Relaxed structures: Ga2Al3

One point defect at a time was put into Ga2Al3: Al vacancy (next to 6 Al and 6 Ga); Al vacancy (next to 9 Al and 3 Ga); Al interstitial. The perfect cell has 65 atoms. Its lattice was held, and the atoms relaxed.

Ga2Al3 (R-3m), relaxed in PBEsol:
{"group": "R-3m", "cell": {"a": 2.899, "c": 34.173}, "sites": [["Al", "3a", 0, 0, 0], ["Al", "6c", 0, 0, 0.1999], ["Ga", "6c", 0, 0, 0.4001]]}

A neutral Al vacancy (next to 6 Al and 6 Ga) in Ga2Al3 (R-3m), 65-atom cell, relaxed in PBEsol:
{"group": "R-3", "cell": {"a": 10.452, "c": 34.173}, "sites": [["Al", "6c", 0, 0, 0.1999], ["Al", "18f", 0.0233, 0.4355, 0.466], ["Al", "18f", 0.0265, 0.4374, 0.8665], ["Al", "18f", 0.0282, 0.4387, 0.6667], ["Al", "18f", 0.05, 0.8713, 0.1328], ["Al", "18f", 0.0517, 0.8714, 0.5334], ["Al", "18f", 0.0535, 0.8737, 0.3334], ["Ga", "6c", 0, 0, 0.4001], ["Ga", "18f", 0.0254, 0.4348, 0.0669], ["Ga", "18f", 0.0271, 0.4348, 0.2667], ["Ga", "18f", 0.0492, 0.8757, 0.936], ["Ga", "18f", 0.0529, 0.8729, 0.7334]]}

A neutral Al vacancy (next to 6 Al and 6 Ga) in Ga2Al3 (R-3m), 65-atom cell, relaxed in r2SCAN:
{"group": "R-3", "cell": {"a": 10.424, "c": 33.949}, "sites": [["Al", "6c", 0, 0, 0.1998], ["Al", "18f", 0.0233, 0.4356, 0.4662], ["Al", "18f", 0.0267, 0.4372, 0.8664], ["Al", "18f", 0.0272, 0.4379, 0.6667], ["Al", "18f", 0.0503, 0.8714, 0.1329], ["Al", "18f", 0.0515, 0.8712, 0.5333], ["Al", "18f", 0.0533, 0.8735, 0.3334], ["Ga", "6c", 0, 0, 0.4002], ["Ga", "18f", 0.0255, 0.4355, 0.067], ["Ga", "18f", 0.0266, 0.435, 0.2667], ["Ga", "18f", 0.0496, 0.8756, 0.936], ["Ga", "18f", 0.0531, 0.8734, 0.7335]]}

A neutral Al vacancy (next to 9 Al and 3 Ga) in Ga2Al3 (R-3m), 65-atom cell, relaxed in PBEsol:
{"group": "R3", "cell": {"a": 10.452, "c": 34.173}, "sites": [["Al", "3a", 0, 0, 0.4155], ["Al", "3a", 0, 0, 0.6153], ["Al", "9b", 0.0226, 0.4353, 0.2811], ["Al", "9b", 0.0261, 0.4354, 0.0823], ["Al", "9b", 0.028, 0.4381, 0.4822], ["Al", "9b", 0.05, 0.8714, 0.948], ["Al", "9b", 0.0501, 0.875, 0.7507], ["Al", "9b", 0.0534, 0.8737, 0.1488], ["Al", "9b", 0.1023, 0.7432, 0.0823], ["Al", "9b", 0.1042, 0.7447, 0.2822], ["Al", "9b", 0.1049, 0.7434, 0.4821], ["Al", "9b", 0.1797, 0.0529, 0.4821], ["Al", "9b", 0.1799, 0.0521, 0.0823], ["Al", "9b", 0.1799, 0.0521, 0.282], ["Ga", "3a", 0, 0, 0.0155], ["Ga", "3a", 0, 0, 0.2154], ["Ga", "9b", 0.0254, 0.4343, 0.8822], ["Ga", "9b", 0.0265, 0.4378, 0.682], ["Ga", "9b", 0.0517, 0.8718, 0.5487], ["Ga", "9b", 0.0521, 0.8719, 0.349], ["Ga", "9b", 0.1023, 0.7414, 0.882], ["Ga", "9b", 0.1024, 0.7463, 0.6828], ["Ga", "9b", 0.1732, 0.0501, 0.8793], ["Ga", "9b", 0.1794, 0.0508, 0.6822]]}

A neutral Al vacancy (next to 9 Al and 3 Ga) in Ga2Al3 (R-3m), 65-atom cell, relaxed in r2SCAN:
{"group": "R3", "cell": {"a": 10.424, "c": 33.949}, "sites": [["Al", "3a", 0, 0, 0.3386], ["Al", "3a", 0, 0, 0.5384], ["Al", "9b", 0.0228, 0.4353, 0.2043], ["Al", "9b", 0.0259, 0.4355, 0.0054], ["Al", "9b", 0.0269, 0.4373, 0.4053], ["Al", "9b", 0.0503, 0.8748, 0.6737], ["Al", "9b", 0.0503, 0.8716, 0.8711], ["Al", "9b", 0.0529, 0.8733, 0.0718], ["Al", "9b", 0.1025, 0.7433, 0.0054], ["Al", "9b", 0.1039, 0.7442, 0.2053], ["Al", "9b", 0.1042, 0.7438, 0.4051], ["Al", "9b", 0.1796, 0.0529, 0.4051], ["Al", "9b", 0.1797, 0.052, 0.0054], ["Al", "9b", 0.18, 0.0519, 0.2051], ["Ga", "3a", 0, 0, 0.1385], ["Ga", "3a", 0, 0, 0.9386], ["Ga", "9b", 0.0255, 0.4354, 0.8054], ["Ga", "9b", 0.027, 0.4382, 0.6051], ["Ga", "9b", 0.0519, 0.8718, 0.272], ["Ga", "9b", 0.052, 0.8724, 0.4719], ["Ga", "9b", 0.1025, 0.7423, 0.805], ["Ga", "9b", 0.1028, 0.7467, 0.6058], ["Ga", "9b", 0.1735, 0.0502, 0.8024], ["Ga", "9b", 0.1798, 0.0514, 0.6052]]}
